Relaxed structures: TiCoSi

In TiCoSi, every Co atom was replaced by Ni, Ir or Pt. Each began in the structure of TiCoSi, and the atoms and the lattice relaxed within its symmetry.

TiIrSi (Pnma), relaxed in PBE (CP2K):
{"group": "Pnma", "cell": {"a": 6.274, "b": 3.874, "c": 7.243}, "sites": [["Ir", "4c", 0.1559, 0.25, 0.4389], ["Si", "4c", 0.2287, 0.75, 0.6241], ["Ti", "4c", 0.0234, 0.25, 0.8204]]}

TiPtSi (Pnma), held on the lattice of TiCoSi, relaxed in PBE (CP2K):
{"group": "Pnma", "cell": {"a": 6.119, "b": 3.708, "c": 6.89}, "sites": [["Pt", "4c", 0.1474, 0.25, 0.4388], ["Si", "4c", 0.2475, 0.75, 0.6229], ["Ti", "4c", 0.0261, 0.25, 0.8238]]}
